Relaxed structures: LiBGeO4

In LiBGeO4, every Ge atom was replaced by Si, Sn or Pb. Each began in the structure of LiBGeO4, and the atoms and the lattice relaxed within its symmetry.

LiBPbO4 (I-4), relaxed in PBEsol (VASP):
{"group": "I-4", "cell": {"a": 4.832, "c": 7.02}, "sites": [["B", "2d", 0, 0.5, 0.75], ["Li", "2b", 0, 0, 0.5], ["O", "8g", 0.1701, 0.3036, 0.639], ["Pb", "2a", 0, 0, 0]]}

LiBPbO4 (I-4), held on the lattice of LiBGeO4, relaxed in PBEsol (VASP):
{"group": "I-4", "cell": {"a": 4.513, "c": 6.9}, "sites": [["B", "2d", 0, 0.5, 0.75], ["Li", "2b", 0, 0, 0.5], ["O", "8g", 0.1708, 0.28, 0.6439], ["Pb", "2a", 0, 0, 0]]}
